Monoclinic Li7Mg5Ni4Ag2 from first principles

This crystal was built from Mg6Ir2Ag (P-3m1) by replacing Ir by Ni, then replacing 58.3% of the Mg by Li in an ordered pattern.

The geometry is from PBEsol (420 eV cutoff) under symmetry constraints. Single-point runs followed with the hybrid HSE06. Values from the machine-learned potential MACE-MPA-0 follow a separate relaxation.

Computing times, on virtual CPUs of a shared AMD EPYC server
Method | k-points | One run
PBEsol | 7×7×7 | 2.5 min on 2 CPUs
r2SCAN | 7×7×7 | 2.9 min on 2 CPUs
HSE06 | 7×7×7 | 2.5 min on 16 CPUs
MACE-MPA-0 | n/a | under 1 s on 1 CPU
One run is the wall time to compute the 18-atom cell from scratch, at fixed geometry with those k-points, plus any analysis of its bands, orbitals and charges, which differs between methods.

The properties listed below are for a state with no moment on Ni. HSE06 tends to make a metal's bands too wide and its moments too large, so a GGA is often nearer to measurement. The density of states is a broadened average over interpolated bands, and can be 20% or more from the value at the Fermi level itself.

Formation energy (eV/atom): PBEsol gives 0.004, MACE-MPA-0 gives −0.036
Volume per atom (Å³): PBEsol gives 14.81, MACE-MPA-0 gives 15.46
Density of states within 0.4 eV of E_F (states/eV per atom): PBEsol gives 0.42, HSE06 gives 0.31

It has no band gap in PBEsol. It has none in HSE06 either.

At 0 K, MACE-MPA-0 finds a vibration that is very soft or unstable. Its PBEsol energy of mixing from Mg6Ni2Ag and Li6Ni2Ag in the P-3m1 structure is −21 meV/atom.

The crystal is monoclinic (Cm). Its primitive cell in fractional coordinates:
a, b, c = 4.399, 7.454, 9.115 Å; α, β, γ = 67.55°, 103.96°, 90°
Li 0.8438 0.1597 0.6877
Li 0.3444 0.6547 0.6888
Li 0.4485 0.8942 0.897
Li 0.0551 0.6073 0.1102
Li 0.549 0.1175 0.098
Li 0.2192 0.4412 0.4385
Li 0.7178 0.951 0.4356
Mg 0.6568 0.3411 0.3135
Mg 0.1573 0.8391 0.3147
Mg 0.9529 0.3768 0.9058
Mg 0.2849 0.0484 0.5699
Mg 0.7774 0.5602 0.5548
Ag 0.9966 0.9854 0.9933
Ag 0.4965 0.5251 0.993
Ni 0.1191 0.2109 0.2382
Ni 0.6114 0.7183 0.2227
Ni 0.3812 0.2889 0.7624
Ni 0.888 0.7801 0.776